Relaxed structures: RuMn

In RuMn, every Ru atom was replaced by Ni, Rh or Pd. Each began in the structure of RuMn, and the atoms and the lattice relaxed within its symmetry.

NiMn (P4/mmm), spin-polarized, relaxed in PBEsol (our DFT code):
{"group": "P4/mmm", "cell": {"a": 2.478, "c": 3.569}, "sites": [["Mn", "1a", 0, 0, 0], ["Ni", "1d", 0.5, 0.5, 0.5]]}

NiMn (P4/mmm), spin-polarized, relaxed in LDA (VASP):
{"group": "P4/mmm", "cell": {"a": 2.418, "c": 3.549}, "sites": [["Mn", "1a", 0, 0, 0], ["Ni", "1d", 0.5, 0.5, 0.5]]}

RhMn (P4/mmm), spin-polarized, relaxed in PBEsol (our DFT code):
{"group": "P4/mmm", "cell": {"a": 2.662, "c": 3.552}, "sites": [["Mn", "1a", 0, 0, 0], ["Rh", "1d", 0.5, 0.5, 0.5]]}

RhMn (P4/mmm), spin-polarized, relaxed in LDA (VASP):
{"group": "P4/mmm", "cell": {"a": 2.597, "c": 3.551}, "sites": [["Mn", "1a", 0, 0, 0], ["Rh", "1d", 0.5, 0.5, 0.5]]}

PdMn (P4/mmm), spin-polarized, relaxed in PBEsol (our DFT code):
{"group": "P4/mmm", "cell": {"a": 2.773, "c": 3.626}, "sites": [["Mn", "1a", 0, 0, 0], ["Pd", "1d", 0.5, 0.5, 0.5]]}

PdMn (P4/mmm), spin-polarized, relaxed in LDA (VASP):
{"group": "P4/mmm", "cell": {"a": 2.699, "c": 3.632}, "sites": [["Mn", "1a", 0, 0, 0], ["Pd", "1d", 0.5, 0.5, 0.5]]}

NiMn (P4/mmm), held on the lattice of RuMn, spin-polarized, relaxed in PBEsol (our DFT code):
{"group": "P4/mmm", "cell": {"a": 2.608, "c": 3.592}, "sites": [["Mn", "1a", 0, 0, 0], ["Ni", "1d", 0.5, 0.5, 0.5]]}

NiMn (P4/mmm), held on the lattice of RuMn, spin-polarized, relaxed in LDA (VASP):
{"group": "P4/mmm", "cell": {"a": 2.572, "c": 3.568}, "sites": [["Mn", "1a", 0, 0, 0], ["Ni", "1d", 0.5, 0.5, 0.5]]}
